Relaxed structures: Y2ScZr3N6

One point defect at a time was put into Y2ScZr3N6: N vacancy (site 2 of 2); Zr-on-Y antisite; N interstitial. The perfect cell has 36 atoms. Its lattice was held, and the atoms relaxed.

Y2ScZr3N6 (C2/m), relaxed in PBEsol:
{"group": "C2/m", "cell": {"a": 5.658, "b": 9.8, "c": 5.695, "beta": 109.33}, "sites": [["N", "4i", 0.2372, 0, 0.737], ["N", "8j", 0.2498, 0.1623, 0.2624], ["Sc", "2a", 0, 0, 0], ["Y", "4g", 0, 0.3333, 0], ["Zr", "2d", 0, 0.5, 0.5], ["Zr", "4h", 0, 0.1652, 0.5]]}

Y2ScZr3N6 (C2/m), relaxed in r2SCAN+D3(BJ):
{"group": "C2/m", "cell": {"a": 5.681, "b": 9.841, "c": 5.717, "beta": 109.32}, "sites": [["N", "4i", 0.2371, 0, 0.7372], ["N", "8j", 0.2497, 0.1622, 0.2623], ["Sc", "2a", 0, 0, 0], ["Y", "4g", 0, 0.3332, 0], ["Zr", "2d", 0, 0.5, 0.5], ["Zr", "4h", 0, 0.1649, 0.5]]}

A neutral N vacancy (site 2 of 2) in Y2ScZr3N6 (C2/m), 36-atom cell, relaxed in r2SCAN:
35
Lattice="-0.9497 -4.938 -5.4144 -0.9497 4.938 -5.4144 7.6014 0 -5.411" pbc="T T T"
N 3.854 0.01 -14.814
Zr 4.763 -1.627 -13.542
Zr 4.673 1.633 -13.481
N 5.651 -0.007 -12.243
N 2.884 1.605 -12.235
Y 6.631 -1.623 -10.854
Y 3.809 -3.293 -10.829
Y 0.948 -1.646 -10.817
Sc 3.809 -0.016 -10.799
N 1.889 -3.333 -9.402
N -0.979 -1.584 -9.414
N 4.728 -1.613 -9.403
N 1.954 0.007 -9.408
N 4.721 1.602 -9.407
N 1.877 3.329 -9.409
Zr 2.845 -1.611 -8.131
Zr 0.046 -0.056 -8.085
Zr 5.713 0.001 -8.133
Zr 2.841 1.631 -8.117
N 0.975 -1.593 -6.823
N 6.669 -1.599 -6.828
N 3.752 0.003 -6.844
N 0.986 1.606 -6.837
N 6.67 1.6 -6.833
N 3.826 3.333 -6.839
Y 1.944 -3.288 -5.456
Sc 7.554 -0.075 -5.492
Y 4.749 -1.633 -5.394
Sc 1.892 0.005 -5.405
Y -0.942 1.642 -5.425
N 0.047 -0.009 -3.995
Zr 0.998 -1.565 -2.668
Zr 3.794 -0.009 -2.713
Zr 0.942 1.636 -2.708
N 1.851 -0.003 -1.414

A neutral N vacancy (site 2 of 2) in Y2ScZr3N6 (C2/m), 36-atom cell, relaxed in PBEsol:
35
Lattice="-0.9421 -4.9 -5.3744 -0.9421 4.9 -5.3744 7.5442 0 -5.3716" pbc="T T T"
N 3.828 0.012 -14.706
Zr 4.727 -1.618 -13.442
Zr 4.636 1.623 -13.38
N 5.614 -0.007 -12.153
N 2.861 1.593 -12.144
Y 6.581 -1.609 -10.773
Y 0.943 -1.634 -10.739
Sc 3.78 -0.016 -10.72
N 1.874 -3.307 -9.334
N -0.969 -1.569 -9.346
N 4.695 -1.603 -9.335
N 1.936 0.008 -9.338
N 4.686 1.59 -9.339
N 1.86 3.301 -9.341
Zr 2.826 -1.604 -8.072
Zr 5.668 0.001 -8.072
Zr 2.822 1.622 -8.058
Zr 0.048 -0.058 -8.024
N 0.965 -1.58 -6.774
N 6.621 -1.59 -6.78
N 3.724 0.003 -6.793
N 0.974 1.595 -6.791
N 6.622 1.588 -6.779
N 3.798 3.308 -6.788
Sc 7.495 -0.075 -5.452
Y 1.93 -3.263 -5.416
Y 4.713 -1.62 -5.355
Sc 1.88 0.005 -5.365
Y -0.935 1.629 -5.383
Y 4.722 1.632 -5.376
N 0.048 -0.012 -3.966
Zr 3.768 -0.009 -2.694
Zr 0.936 1.626 -2.689
Zr 0.992 -1.552 -2.646
N 1.835 -0.002 -1.403

A neutral N vacancy (site 2 of 2) in Y2ScZr3N6 (C2/m), 36-atom cell, relaxed in r2SCAN+D3(BJ):
35
Lattice="-0.9464 -4.9204 -5.3955 -0.9464 4.9204 -5.3955 7.5747 0 -5.3921" pbc="T T T"
N 3.841 0.01 -14.763
Zr 4.747 -1.623 -13.495
Zr 4.661 1.628 -13.436
N 5.631 -0.008 -12.199
N 2.873 1.599 -12.192
Y 3.796 -3.281 -10.791
Y 0.945 -1.64 -10.78
Y 6.609 -1.619 -10.814
Sc 3.796 -0.015 -10.763
N 1.882 -3.321 -9.37
N -0.976 -1.577 -9.383
N 4.711 -1.608 -9.371
N 1.948 0.008 -9.377
N 4.703 1.596 -9.375
Zr 2.834 -1.607 -8.102
Zr 0.042 -0.052 -8.059
Zr 5.694 0.001 -8.105
Zr 2.831 1.626 -8.089
N 0.972 -1.587 -6.798
N 6.645 -1.594 -6.803
N 3.738 0.004 -6.818
N 0.983 1.6 -6.812
N 6.647 1.594 -6.807
N 3.813 3.321 -6.814
Sc 7.529 -0.073 -5.471
Y 1.935 -3.277 -5.435
Y 4.732 -1.627 -5.376
Sc 1.884 0.004 -5.387
Y -0.939 1.636 -5.405
N 2.816 -1.603 -3.983
N 0.048 -0.01 -3.982
Zr 0.992 -1.563 -2.659
Zr 3.781 -0.009 -2.703
Zr 0.939 1.632 -2.698
N 1.844 -0.002 -1.408

A neutral Zr-on-Y antisite in Y2ScZr3N6 (C2/m), 36-atom cell, relaxed in r2SCAN:
36
Lattice="-0.9497 -4.938 -5.4144 -0.9497 4.938 -5.4144 7.6014 0 -5.411" pbc="T T T"
N 3.852 -0.001 -14.815
Zr 4.752 -1.627 -13.533
Zr 4.752 1.622 -13.533
N 5.652 -0.001 -12.251
N 2.876 1.602 -12.25
Sc -1.884 -0.006 -10.83
Sc 3.786 -0.006 -10.825
Y 0.951 1.641 -10.828
N -0.928 -1.606 -9.434
N 4.726 -1.603 -9.406
N 1.927 -0.037 -9.446
N -0.974 1.602 -9.405
N 4.725 1.599 -9.402
Zr 2.84 -4.937 -8.111
Zr 2.841 -1.63 -8.138
Zr 0.012 0.001 -8.13
Zr 5.701 0 -8.119
Zr 2.842 1.627 -8.114
Zr 0.011 3.308 -8.103
N 0.978 -1.598 -6.841
N 6.677 -1.603 -6.832
N 3.753 0.001 -6.84
N 0.999 1.643 -6.789
N 6.678 1.599 -6.835
N 3.78 3.332 -6.807
Y -0.947 -1.647 -5.415
Y 4.748 -1.647 -5.411
Sc 1.901 0.019 -5.413
Y -0.942 1.65 -5.413
Y 4.744 1.65 -5.413
Zr 1.901 3.293 -5.413
N 2.823 -1.598 -3.986
N 0.048 0.001 -3.987
N 2.802 1.643 -4.037
Zr 0.959 1.627 -2.712
N 1.874 -0.037 -1.381

A neutral Zr-on-Y antisite in Y2ScZr3N6 (C2/m), 36-atom cell, relaxed in PBEsol:
36
Lattice="-0.9421 -4.9 -5.3744 -0.9421 4.9 -5.3744 7.5442 0 -5.3716" pbc="T T T"
N 3.823 -0.001 -14.706
Zr 4.717 -1.619 -13.434
Zr 4.717 1.616 -13.434
N 5.61 -0.001 -12.161
N 2.854 1.589 -12.16
Sc -1.87 -0.005 -10.748
Sc 3.76 -0.005 -10.747
Y 0.945 1.629 -10.748
N -0.919 -1.593 -9.365
N 1.912 -0.038 -9.378
N 4.691 -1.591 -9.339
N -0.965 1.589 -9.336
N 4.689 1.588 -9.334
Zr 2.822 -1.621 -8.076
Zr 0.011 0.002 -8.067
Zr 5.659 -0.001 -8.059
Zr 2.822 1.617 -8.057
Zr 0.009 3.279 -8.045
N 0.971 -1.587 -6.789
N 6.627 -1.591 -6.78
N 3.724 0.001 -6.79
N 6.628 1.588 -6.785
N 3.75 3.307 -6.756
N 0.992 1.631 -6.737
N 0.919 4.862 -6.743
Y -0.939 -1.634 -5.374
Y 4.712 -1.634 -5.373
Sc 1.887 0.016 -5.373
Y -0.935 1.636 -5.372
Y 4.709 1.636 -5.375
Zr 1.887 3.267 -5.373
N 2.802 -1.587 -3.958
N 0.049 0.001 -3.957
N 2.781 1.631 -4.009
Zr 3.762 0.002 -2.68
Zr 0.951 1.617 -2.69

A neutral Zr-on-Y antisite in Y2ScZr3N6 (C2/m), 36-atom cell, relaxed in r2SCAN+D3(BJ):
36
Lattice="-0.9464 -4.9204 -5.3955 -0.9464 4.9204 -5.3955 7.5747 0 -5.3921" pbc="T T T"
N 3.839 -0.001 -14.764
Zr 4.735 -1.623 -13.486
Zr 4.735 1.619 -13.486
N 5.631 -0.001 -12.207
N 2.866 1.595 -12.206
Sc -1.878 -0.005 -10.792
Sc 3.773 -0.005 -10.788
Y 0.948 1.636 -10.79
N -0.925 -1.599 -9.401
N 4.71 -1.597 -9.375
N 1.921 -0.037 -9.414
N -0.971 1.595 -9.374
N 4.708 1.593 -9.37
Zr 2.829 -4.918 -8.084
Zr 2.832 -1.625 -8.108
Zr 0.012 0.002 -8.1
Zr 5.681 -0.001 -8.09
Zr 2.832 1.621 -8.087
Zr 0.01 3.295 -8.076
N 0.975 -1.592 -6.815
N 6.653 -1.597 -6.806
N 3.739 0.001 -6.815
N 0.996 1.636 -6.764
N 6.654 1.593 -6.81
N 3.767 3.321 -6.783
Y -0.943 -1.641 -5.396
Y 4.731 -1.641 -5.392
Sc 1.894 0.017 -5.394
Y -0.939 1.643 -5.394
Y 4.727 1.643 -5.395
Zr 1.894 3.281 -5.394
N 2.813 -1.592 -3.973
N 0.049 0.001 -3.974
N 2.792 1.636 -4.024
Zr 0.956 1.621 -2.701
N 1.867 -0.037 -1.374

A neutral N interstitial in Y2ScZr3N6 (C2/m), 36-atom cell, relaxed in r2SCAN:
37
Lattice="-0.9497 -4.938 -5.4144 -0.9497 4.938 -5.4144 7.6014 0 -5.411" pbc="T T T"
N 3.813 0.049 -14.783
Zr 4.719 -1.592 -13.479
Zr 1.89 0.015 -13.504
N 5.716 0.077 -12.23
N 3.138 -1.079 -11.833
Sc 6.633 -4.912 -10.797
Y 3.773 -3.24 -10.808
Y 0.958 -1.641 -10.837
Y 6.644 -1.62 -10.802
Sc 3.943 0.186 -10.673
N 1.879 -3.332 -9.386
N -0.999 -1.573 -9.382
N 1.867 -0.033 -9.373
N -0.997 1.63 -9.394
N 4.777 1.651 -9.39
N 4.749 -1.575 -9.336
Zr 2.72 1.507 -8.182
Zr -0.015 -3.283 -8.099
Zr 5.703 -3.246 -8.087
Zr 2.835 -1.64 -8.08
Zr -0.064 0 -8.103
Zr 5.723 0.029 -8.08
N 3.56 2.93 -7.163
N 3.802 -3.209 -6.831
N 0.955 -1.593 -6.807
N 6.663 -1.562 -6.804
N 3.719 -0.021 -6.828
N 0.928 1.586 -6.841
N 6.637 1.644 -6.802
Y 1.86 -3.276 -5.42
Y 4.731 -1.593 -5.384
Sc 1.863 -0.009 -5.401
Y -0.92 1.702 -5.39
N 2.756 -1.567 -4.031
N 0.029 0.021 -3.964
Zr 0.924 -1.604 -2.707
N 1.854 -0.002 -1.41

A neutral N interstitial in Y2ScZr3N6 (C2/m), 36-atom cell, relaxed in PBEsol:
37
Lattice="-0.9421 -4.9 -5.3744 -0.9421 4.9 -5.3744 7.5442 0 -5.3716" pbc="T T T"
N 3.787 0.05 -14.675
Zr 4.691 -1.58 -13.38
N 5.671 0.077 -12.137
N 3.111 -1.069 -11.74
Sc 6.584 -4.873 -10.719
Y 3.746 -3.217 -10.728
Y 6.595 -1.605 -10.722
Sc 3.916 0.191 -10.589
N 1.863 -3.309 -9.318
N -0.991 -1.564 -9.314
N 4.713 -1.562 -9.269
N 1.85 -0.04 -9.31
N -0.99 1.617 -9.326
N 4.744 1.646 -9.314
Zr 2.7 1.495 -8.128
Zr 2.815 -4.882 -8.033
Zr -0.015 -3.256 -8.039
Zr 5.659 -3.219 -8.026
Zr 2.813 -1.629 -8.024
Zr -0.061 0 -8.045
Zr 5.677 0.03 -8.019
N 3.537 2.912 -7.109
N 3.776 -3.188 -6.777
N 0.947 -1.582 -6.757
N 6.614 -1.551 -6.752
N 3.693 -0.019 -6.777
N 0.921 1.574 -6.791
N 6.591 1.633 -6.75
Y 1.848 -3.252 -5.38
Sc 1.85 -0.009 -5.363
Y -0.914 1.687 -5.35
Y 1.888 3.268 -5.383
Y 4.697 -1.579 -5.345
N 2.738 -1.557 -4.001
N 0.03 0.022 -3.934
Zr 0.917 -1.599 -2.688
N 1.837 -0.001 -1.401

A neutral N interstitial in Y2ScZr3N6 (C2/m), 36-atom cell, relaxed in r2SCAN+D3(BJ):
37
Lattice="-0.9464 -4.9204 -5.3955 -0.9464 4.9204 -5.3955 7.5747 0 -5.3921" pbc="T T T"
N 3.801 0.05 -14.733
Zr 1.884 0.014 -13.456
Zr 4.702 -1.586 -13.43
N 5.695 0.077 -12.185
N 3.125 -1.075 -11.789
Sc 6.61 -4.893 -10.76
Y 3.76 -3.229 -10.77
Y 6.621 -1.613 -10.764
Sc 3.929 0.189 -10.635
N 1.872 -3.321 -9.355
N -0.996 -1.567 -9.35
N -0.994 1.624 -9.362
N 4.761 1.648 -9.356
N 4.731 -1.569 -9.305
N 1.86 -0.035 -9.344
Zr 2.711 1.502 -8.157
Zr -0.016 -3.27 -8.071
Zr 5.683 -3.233 -8.058
Zr 2.825 -1.636 -8.054
Zr -0.064 -0.001 -8.075
Zr 5.702 0.029 -8.051
N 3.547 2.919 -7.137
N 3.79 -3.199 -6.805
N 0.952 -1.586 -6.782
N 6.639 -1.556 -6.779
N 3.706 -0.02 -6.803
N 0.925 1.58 -6.816
N 6.615 1.638 -6.777
Y 1.854 -3.265 -5.402
Y 4.715 -1.586 -5.365
Sc 1.857 -0.009 -5.383
Y -0.917 1.696 -5.371
Y 1.9 3.283 -5.405
N 2.748 -1.562 -4.017
N 0.03 0.021 -3.951
Zr 0.92 -1.601 -2.698
N 1.846 -0.003 -1.403
